Relaxed structures: LiPF6

In LiPF6, one P atom in 4 was replaced by As, Nb or Sb. All runs used one cell of 32 atoms, in which the atoms and the lattice relaxed.

LiPF6 (R-3), relaxed in r2SCAN (VASP):
{"group": "R-3", "cell": {"a": 4.789, "c": 12.564}, "sites": [["F", "18f", 0.0398, 0.7465, 0.0743], ["Li", "3b", 0, 0, 0.5], ["P", "3a", 0, 0, 0]]}

As substituting for P in LiPF6 (R-3), 1 in 4, relaxed in r2SCAN (VASP):
{"group": "R-3", "cell": {"a": 9.633, "c": 12.702}, "sites": [["As", "3a", 0, 0, 0], ["F", "18f", 0.015, 0.8608, 0.9208], ["F", "18f", 0.0186, 0.3121, 0.2614], ["F", "18f", 0.0216, 0.8143, 0.2593], ["F", "18f", 0.0429, 0.1876, 0.408], ["Li", "3b", 0, 0, 0.5], ["Li", "9d", 0, 0.5, 0.5], ["P", "9e", 0, 0.5, 0]]}

As substituting for P in LiPF6 (R-3), 1 in 4, relaxed in PBEsol (VASP):
{"group": "R-3", "cell": {"a": 9.891, "c": 12.799}, "sites": [["As", "3a", 0, 0, 0], ["F", "18f", 0.0187, 0.3062, 0.2623], ["F", "18f", 0.0197, 0.8659, 0.9208], ["F", "18f", 0.0228, 0.8087, 0.2588], ["F", "18f", 0.05, 0.188, 0.4078], ["Li", "3b", 0, 0, 0.5], ["Li", "9d", 0, 0.5, 0.5], ["P", "9e", 0, 0.5, 0]]}

Nb substituting for P in LiPF6 (R-3), 1 in 4, relaxed in r2SCAN (VASP):
{"group": "R-3", "cell": {"a": 9.789, "c": 12.92}, "sites": [["F", "18f", 0.016, 0.3101, 0.267], ["F", "18f", 0.0202, 0.8535, 0.9146], ["F", "18f", 0.027, 0.8172, 0.2582], ["F", "18f", 0.0501, 0.1895, 0.4086], ["Li", "3b", 0, 0, 0.5], ["Li", "9d", 0, 0.5, 0.5], ["Nb", "3a", 0, 0, 0], ["P", "9e", 0, 0.5, 0]]}

Nb substituting for P in LiPF6 (R-3), 1 in 4, relaxed in PBEsol (VASP):
{"group": "R-3", "cell": {"a": 10.133, "c": 12.96}, "sites": [["F", "18f", 0.0152, 0.3006, 0.2689], ["F", "18f", 0.0297, 0.8086, 0.2558], ["F", "18f", 0.0334, 0.867, 0.9154], ["F", "18f", 0.062, 0.1891, 0.4083], ["Li", "3b", 0, 0, 0.5], ["Li", "9d", 0, 0.5, 0.5], ["Nb", "3a", 0, 0, 0], ["P", "9e", 0, 0.5, 0]]}

Sb substituting for P in LiPF6 (R-3), 1 in 4, relaxed in r2SCAN (VASP):
{"group": "R-3", "cell": {"a": 9.719, "c": 12.92}, "sites": [["F", "18f", 0.0137, 0.8495, 0.915], ["F", "18f", 0.0162, 0.3103, 0.2657], ["F", "18f", 0.0248, 0.8168, 0.2594], ["F", "18f", 0.0479, 0.1893, 0.4086], ["Li", "3b", 0, 0, 0.5], ["Li", "9d", 0, 0.5, 0.5], ["P", "9e", 0, 0.5, 0], ["Sb", "3a", 0, 0, 0]]}

Sb substituting for P in LiPF6 (R-3), 1 in 4, relaxed in PBEsol (VASP):
{"group": "R-3", "cell": {"a": 10.005, "c": 12.985}, "sites": [["F", "18f", 0.016, 0.3036, 0.267], ["F", "18f", 0.0208, 0.8567, 0.9153], ["F", "18f", 0.0267, 0.8107, 0.2581], ["F", "18f", 0.0563, 0.1895, 0.4085], ["Li", "3b", 0, 0, 0.5], ["Li", "9d", 0, 0.5, 0.5], ["P", "9e", 0, 0.5, 0], ["Sb", "3a", 0, 0, 0]]}
